Computed properties of LaAu2Ga2 (I4/mmm)

This crystal was derived from YAg2Si2 (I4/mmm) by replacing Si by Ga, then replacing Y by La, then replacing Ag by Au.

Method
We optimised the atoms and lattice with plane-wave r2SCAN in our DFT code, keeping the symmetry. For comparison we relaxed it with the hybrid HSE06 (our DFT code), PBEsol (our DFT code) and the machine-learned potential PET-OMat-S.

Computing times, on virtual CPUs of a shared AMD EPYC server
Method | k-points | One run
r2SCAN (our DFT code) | 9×9×9 | 38 s on 1 CPU
r2SCAN (VASP) | 9×9×9 | not given
PBEsol (our DFT code) | 9×9×9 | 29 s on 1 CPU
revTPSS (VASP) | 9×9×9 | not given
HSE06 (our DFT code) | 7×7×7 | 41 s on 4 CPUs
PET-OMat-S | n/a | under 1 s on 1 CPU
One run is the wall time to compute the 5-atom cell from scratch, at fixed geometry with those k-points, plus any analysis of its bands, orbitals and charges, which differs between methods.

HSE06 tends to make a metal's bands too wide and its moments too large, so a GGA is often nearer to measurement. The density of states is a broadened average over interpolated bands, and can be 20% or more from the value at the Fermi level itself.

Structure
The crystal is tetragonal (I4/mmm). Its primitive cell in JSON:
{"lattice_angstrom": [[0.0, -4.53, 0.0], [-4.53, 0.0, 0.0], [2.265, -2.265, -5.0892]], "species": ["Ga", "Ga", "La", "Au", "Au"], "fractional": [[0.3782, 0.6218, 0.2436], [0.6218, 0.3782, 0.7564], [0.0, 0.0, 0.0], [0.75, 0.75, 0.5], [0.25, 0.25, 0.5]]}

Properties
Property | Method and value
Formation energy (eV/atom) | r2SCAN gives −0.729, HSE06 gives −0.718, PBEsol gives −0.685, PET-OMat-S gives −0.675
Volume per atom (Å³) | r2SCAN gives 20.89, HSE06 gives 21.00, PBEsol gives 20.34, PET-OMat-S gives 21.41
Bulk modulus (GPa) | HSE06 gives 94, PBEsol gives 101, PET-OMat-S gives 83
Density of states at E_F (states/eV per atom) | r2SCAN gives 0.50, HSE06 gives 0.44, PBEsol gives 0.54
Shear modulus (GPa) | PBEsol gives 30, PET-OMat-S gives 26
Debye temperature from elasticity (K) | PBEsol gives 203, PET-OMat-S gives 189

It has no band gap in r2SCAN. It has none in HSE06 either.

Stability
At 0 K, r2SCAN finds no imaginary vibration at the zone centre.